Relaxed structures: TaSbO5

Hydrostatic pressure was applied to TaSbO5. The atoms and the lattice relaxed at each pressure.

TaSbO5 (Cmcm), unstable to distortion according to a learned potential, relaxed in PBE (Quantum ESPRESSO):
{"group": "Cmcm", "cell": {"a": 7.527, "b": 9.312, "c": 7.515}, "sites": [["O", "4a", 0, 0, 0], ["O", "4b", 0, 0.5, 0], ["O", "4c", 0, 0.2369, 0.75], ["O", "8g", 0.2453, 0.0318, 0.25], ["Sb", "4c", 0, 0.0286, 0.75], ["Ta", "4c", 0, 0.4376, 0.75]]}

TaSbO5 (Cmcm), at 1.5 GPa, relaxed in PBE (Quantum ESPRESSO):
{"group": "Cmcm", "cell": {"a": 7.491, "b": 9.204, "c": 7.487}, "sites": [["O", "4a", 0, 0, 0], ["O", "4b", 0, 0.5, 0], ["O", "4c", 0, 0.2312, 0.75], ["O", "8g", 0.2427, 0.0468, 0.25], ["Sb", "4c", 0, 0.0213, 0.75], ["Ta", "4c", 0, 0.4332, 0.75]]}

TaSbO5 (Cmcm), at 3 GPa, relaxed in PBE (Quantum ESPRESSO):
{"group": "Cmcm", "cell": {"a": 7.444, "b": 9.093, "c": 7.458}, "sites": [["O", "4a", 0, 0, 0], ["O", "4b", 0, 0.5, 0], ["O", "4c", 0, 0.2255, 0.75], ["O", "8g", 0.2403, 0.0617, 0.25], ["Sb", "4c", 0, 0.0136, 0.75], ["Ta", "4c", 0, 0.429, 0.75]]}

TaSbO5 (Cmcm), at 4.5 GPa, relaxed in PBE (Quantum ESPRESSO):
{"group": "Cmcm", "cell": {"a": 7.393, "b": 8.987, "c": 7.429}, "sites": [["O", "4a", 0, 0, 0], ["O", "4b", 0, 0.5, 0], ["O", "4c", 0, 0.2205, 0.75], ["O", "8g", 0.2382, 0.0753, 0.25], ["Sb", "4c", 0, 0.0065, 0.75], ["Ta", "4c", 0, 0.4254, 0.75]]}

TaSbO5 (Cmcm), at 6 GPa, relaxed in PBE (Quantum ESPRESSO):
{"group": "Cmcm", "cell": {"a": 7.339, "b": 8.887, "c": 7.4}, "sites": [["O", "4a", 0, 0, 0], ["O", "4b", 0, 0.5, 0], ["O", "4c", 0, 0.216, 0.75], ["O", "8g", 0.2364, 0.0875, 0.25], ["Sb", "4c", 0, 0, 0.25], ["Ta", "4c", 0, 0.4224, 0.75]]}
